Lu6Al2N (Fm-3m)

Lu6Al2N was derived from Sc6Al2N (Fm-3m) by replacing Sc by Lu.

The DFT code relaxed the cell in r2SCAN, with the DFT code's soft PAW datasets, plane waves to 500 eV, Gaussian smearing of 0.1 eV. A copy was also relaxed with the hybrid HSE06, PBEsol and the machine-learned potential PET-OMAD-S.

Computing times, on virtual CPUs of a shared AMD EPYC server
Method | k-points | One run
r2SCAN | 7×7×7 | 42 s on 1 CPU
PBEsol | 7×7×7 | 25 s on 1 CPU
r2SCAN+SOC | 7×7×7 | 65 s on 4 CPUs
HSE06 | 7×7×7 | 40 s on 16 CPUs
PET-OMAD-S | n/a | under 1 s on 1 CPU
One run is the wall time to compute the 9-atom cell from scratch, at fixed geometry with those k-points, plus any analysis of its bands, orbitals and charges, which differs between methods.

HSE06 tends to make a metal's bands too wide and its moments too large, so a GGA is often nearer to measurement. The density of states is a broadened average over interpolated bands, and can be 20% or more from the value at the Fermi level itself.

Property | r2SCAN | HSE06 | PBEsol | PET-OMAD-S
Formation energy (eV/atom) | −0.643 | −0.593 | −0.594 | −0.601
Volume per atom (Å³) | 22.14 | 22.79 | 21.54 | 21.73
Bulk modulus (GPa) | 74 | n/a | 74 | 72
Density of states within 0.4 eV of E_F (states/eV per atom) | 0.72 | 0.64 | 0.70 | n/a
Shear modulus (GPa) | 51 | n/a | 52 | 38
Debye temperature from elasticity (K) | 273 | n/a | 275 | 236

It has no band gap in r2SCAN, and the states at the Fermi level are mainly Lu d. It has none in HSE06 either.

At 0 K, PBEsol finds no imaginary vibration at the zone centre.

The crystal is cubic (Fm-3m). Its primitive cell in POSCAR format:
Lu6Al2N
1.0
0 4.6359 4.6359
4.6359 0 4.6359
4.6359 4.6359 0
N Al Lu
1 2 6
Direct
0 0 0
0.25 0.25 0.25
0.75 0.75 0.75
0.753 0.247 0.247
0.247 0.753 0.753
0.247 0.753 0.247
0.753 0.247 0.753
0.247 0.247 0.753
0.753 0.753 0.247